Tetragonal Sr2CdO2ClBr from first principles

This crystal was modelled from Sr2ZnO2ClBr (I4mm) by replacing Zn by Cd.

Structure relaxed by r2SCAN in our DFT code. Also run on that structure: the hybrid HSE06 (VASP). Relaxed separately: PBEsol (our DFT code).

Computing times, on virtual CPUs of a shared AMD EPYC server
Method | k-points | One run
r2SCAN (our DFT code) | 6×6×6 | 40 s on 1 CPU
PBEsol (our DFT code) | 6×6×6 | 23 s on 1 CPU
r2SCAN+D3(BJ) (our DFT code) | 6×6×6 | 24 s on 1 CPU
MS1 (VASP) | 6×6×6 | not given
DD-PBE0 (our DFT code) | 3×3×3 | 34 s on 1 CPU
HSE06 (VASP) | 4×4×4 | not given
One run is the wall time to compute the 7-atom cell from scratch, at fixed geometry with those k-points, plus any analysis of its bands, orbitals and charges, which differs between methods. One run of DD-PBE0 (our DFT code) leaves out the run for its permittivity. Semilocal runs correct the energies, forces and stresses of HSE06 (VASP) for a coarse k-mesh, and a single run's time leaves them out.

A machine-learned potential finds that this structure, once disturbed, distorts and gains at least 30 meV per atom. The formation energy's elemental references include the Br2 molecule. The HSE06 k-mesh is coarse, which can put its gap about 0.05 eV off.

Band gap (eV): r2SCAN gives 1.58, HSE06 gives 2.30, PBEsol gives 0.95
Formation energy (eV/atom): r2SCAN gives −2.342, PBEsol gives −2.128
Volume per atom (Å³): r2SCAN gives 20.83, PBEsol gives 20.26
Mean static permittivity: r2SCAN gives 18.6, PBEsol gives 22.6
Bulk modulus (GPa): PBEsol gives 60
Harmonic-mean electron mass (m_e): r2SCAN gives 0.331, HSE06 gives 0.313, PBEsol gives 0.304

In r2SCAN the gap is indirect; the valence edge is mainly O p. The hybrid DD-PBE0 in our DFT code disagrees on the band gap, giving 3.22 eV.

At 0 K, r2SCAN finds no imaginary vibration at the zone centre, though the machine-learned potential MACE-MPA-0 finds it unstable, with imaginary vibration in a supercell of 28 atoms (down to 149i cm⁻¹).

The crystal is tetragonal (I4mm). Its primitive cell in POSCAR format:
Sr2CdO2ClBr
1.0
0 -4.3294 0
-4.3294 0 0
2.1647 -2.1647 -7.7802
O Cl Cd Br Sr
2 1 1 1 2
Direct
0.5987 0.9013 0.8025
0.0987 0.4013 0.8025
0.7807 0.2193 0.4386
0.601 0.399 0.7981
0.4104 0.5896 0.1792
0.9943 0.0057 0.0114
0.2033 0.7967 0.5935